Relaxed structures: MoPb2

In MoPb2, one Pb atom in 18 was replaced by Al or P. All runs used one cell of 27 atoms, in which the atoms and the lattice relaxed.

MoPb2 (P3212), relaxed in PBEsol:
{"group": "P3_212", "cell": {"a": 5.439, "c": 7.564}, "sites": [["Mo", "3b", 0.5001, 0.0002, "5/6"], ["Pb", "3b", 0.1717, 0.3434, "5/6"], ["Pb", "3b", 0.3435, 0.1717, 0.5]]}

P substituting for Pb in MoPb2 (P3212), 1 in 18, relaxed in PBEsol:
27
Lattice="5.4681 -0.002 7.4975 -2.7358 4.7346 7.4975 -2.7265 -4.7224 7.4929" pbc="T T T"
Pb -0.01 1.484 3.605
Mo 2.629 0.013 3.704
Mo -1.423 -2.293 6.091
Pb -1.493 0.749 6.134
Pb 1.404 -0.708 6.229
Mo -1.327 2.584 8.279
Pb -1.34 -3.988 8.452
Pb -1.4 -0.879 8.675
Pb 1.327 0.907 8.729
Mo 1.25 -2.303 8.786
Pb 3.944 -0.79 8.804
Pb 2.661 -3.011 11.185
Mo 2.625 0.077 11.203
Pb -2.634 2.984 11.153
Pb -0.117 -1.594 11.26
Pb 0.067 1.661 11.314
Pb 2.789 3.164 11.538
Mo -2.896 -0.134 11.71
Pb 1.551 -4.038 13.741
Mo -1.411 -2.328 13.741
P -3.454 -1.148 13.741
Pb 1.321 -0.853 13.76
Pb -1.39 0.928 13.855
Mo 1.279 2.388 13.898
Mo 1.309 -2.274 16.285
Pb 1.573 0.796 16.334
Pb -1.285 -0.724 16.384
